Relaxed structures: InGaN2

In InGaN2, every In atom was replaced by Al, Sc or Sb. Each began in the structure of InGaN2, and the atoms and the lattice relaxed within its symmetry.

SbGaN2 (R3m), unstable to distortion according to a learned potential, relaxed in PBE (VASP):
{"group": "R3m", "cell": {"a": 3.257, "c": 22.37}, "sites": [["Ga", "3a", 0, 0, 0.5009], ["N", "3a", 0, 0, 0.1577], ["N", "3a", 0, 0, 0.605], ["Sb", "3a", 0, 0, 0.9864]]}

ScGaN2 (R3m), held on the lattice of InGaN2, relaxed in PBE (VASP):
{"group": "R3m", "cell": {"a": 3.394, "c": 16.733}, "sites": [["Ga", "3a", 0, 0, 0.5014], ["N", "3a", 0, 0, 0.1285], ["N", "3a", 0, 0, 0.6213], ["Sc", "3a", 0, 0, 0.9988]]}
